Relaxed structures: PtPd2NiSi4

Hydrostatic pressure was applied to PtPd2NiSi4. The atoms and the lattice relaxed at each pressure.

PtPd2NiSi4 (Pm), at 1.5 GPa, relaxed in PBEsol (VASP):
{"group": "Pm", "cell": {"a": 5.441, "b": 3.462, "c": 5.89, "beta": 90.25}, "sites": [["Ni", "1b", 0.9937, 0.5, 0.194], ["Pd", "1a", 0.5027, 0, 0.6886], ["Pd", "1b", 0.4925, 0.5, 0.3077], ["Pt", "1a", 0.0054, 0, 0.8164], ["Si", "1a", 0.1654, 0, 0.4073], ["Si", "1a", 0.692, 0, 0.0905], ["Si", "1b", 0.3147, 0.5, 0.9283], ["Si", "1b", 0.8336, 0.5, 0.5671]]}

PtPd2NiSi4 (Pm), at 3 GPa, relaxed in PBEsol (VASP):
{"group": "Pm", "cell": {"a": 5.427, "b": 3.452, "c": 5.875, "beta": 90.25}, "sites": [["Ni", "1b", 0.9933, 0.5, 0.1934], ["Pd", "1a", 0.5032, 0, 0.6884], ["Pd", "1b", 0.4919, 0.5, 0.3082], ["Pt", "1a", 0.0058, 0, 0.8168], ["Si", "1a", 0.1649, 0, 0.4072], ["Si", "1a", 0.6915, 0, 0.0906], ["Si", "1b", 0.3155, 0.5, 0.9284], ["Si", "1b", 0.8339, 0.5, 0.567]]}

PtPd2NiSi4 (Pm), at 4.5 GPa, relaxed in PBEsol (VASP):
{"group": "Pm", "cell": {"a": 5.414, "b": 3.443, "c": 5.86, "beta": 90.25}, "sites": [["Ni", "1b", 0.9929, 0.5, 0.193], ["Pd", "1a", 0.5037, 0, 0.6883], ["Pd", "1b", 0.4914, 0.5, 0.3087], ["Pt", "1a", 0.0062, 0, 0.817], ["Si", "1a", 0.1644, 0, 0.407], ["Si", "1a", 0.6911, 0, 0.0907], ["Si", "1b", 0.3161, 0.5, 0.9285], ["Si", "1b", 0.8342, 0.5, 0.5668]]}

PtPd2NiSi4 (Pm), at 6 GPa, relaxed in PBEsol (VASP):
{"group": "Pm", "cell": {"a": 5.401, "b": 3.435, "c": 5.846, "beta": 90.25}, "sites": [["Ni", "1b", 0.9925, 0.5, 0.1925], ["Pd", "1a", 0.5041, 0, 0.6882], ["Pd", "1b", 0.4909, 0.5, 0.3091], ["Pt", "1a", 0.0066, 0, 0.8173], ["Si", "1a", 0.164, 0, 0.4069], ["Si", "1a", 0.6907, 0, 0.0908], ["Si", "1b", 0.3168, 0.5, 0.9286], ["Si", "1b", 0.8345, 0.5, 0.5666]]}
